Relaxed structures: NbCo2

The amount of Sb in NbCo2 was varied, by putting it in place of one Co atom in cells of 24 and 6 atoms. In each cell the atoms and the lattice relaxed.

Sb substituting for Co in NbCo2 (Fd-3m), 6.25% Sb, relaxed in r2SCAN:
{"group": "R-3m", "cell": {"a": 9.562, "c": 11.669}, "sites": [["Co", "9d", 0, 0.5, 0.5], ["Co", "18f", 0, 0.2496, 0], ["Co", "18h", 0.085, 0.1699, 0.6746], ["Nb", "6c", 0, 0, 0.1222], ["Nb", "18h", 0.0119, 0.5059, 0.876], ["Sb", "3b", 0, 0, 0.5]]}

Sb substituting for Co in NbCo2 (Fd-3m), 6.25% Sb, relaxed in PBEsol:
{"group": "R-3m", "cell": {"a": 9.519, "c": 11.615}, "sites": [["Co", "9d", 0, 0.5, 0.5], ["Co", "18f", 0, 0.2495, 0], ["Co", "18h", 0.085, 0.1699, 0.6745], ["Nb", "6c", 0, 0, 0.1224], ["Nb", "18h", 0.0118, 0.5059, 0.8759], ["Sb", "3b", 0, 0, 0.5]]}

Sb substituting for Co in NbCo2 (Fd-3m), 6.25% Sb, relaxed in HSE06:
{"group": "R-3m", "cell": {"a": 9.545, "c": 11.584}, "sites": [["Co", "9d", 0, 0.5, 0.5], ["Co", "18f", 0, 0.2505, 0], ["Co", "18h", 0.0842, 0.1684, 0.6746], ["Nb", "6c", 0, 0, 0.1219], ["Nb", "18h", 0.013, 0.5065, 0.8767], ["Sb", "3b", 0, 0, 0.5]]}

Sb substituting for Co in NbCo2 (Fd-3m), 25% Sb, relaxed in r2SCAN:
{"group": "R-3m", "cell": {"a": 4.935, "c": 12.008}, "sites": [["Co", "9d", 0, 0.5, 0.5], ["Nb", "6c", 0, 0, 0.3795], ["Sb", "3a", 0, 0, 0]]}

Sb substituting for Co in NbCo2 (Fd-3m), 25% Sb, relaxed in PBEsol:
{"group": "R-3m", "cell": {"a": 4.91, "c": 11.954}, "sites": [["Co", "9d", 0, 0.5, 0.5], ["Nb", "6c", 0, 0, 0.3796], ["Sb", "3a", 0, 0, 0]]}

Sb substituting for Co in NbCo2 (Fd-3m), 25% Sb, relaxed in HSE06:
{"group": "R-3m", "cell": {"a": 4.952, "c": 11.774}, "sites": [["Co", "9d", 0, 0.5, 0.5], ["Nb", "6c", 0, 0, 0.3839], ["Sb", "3a", 0, 0, 0]]}
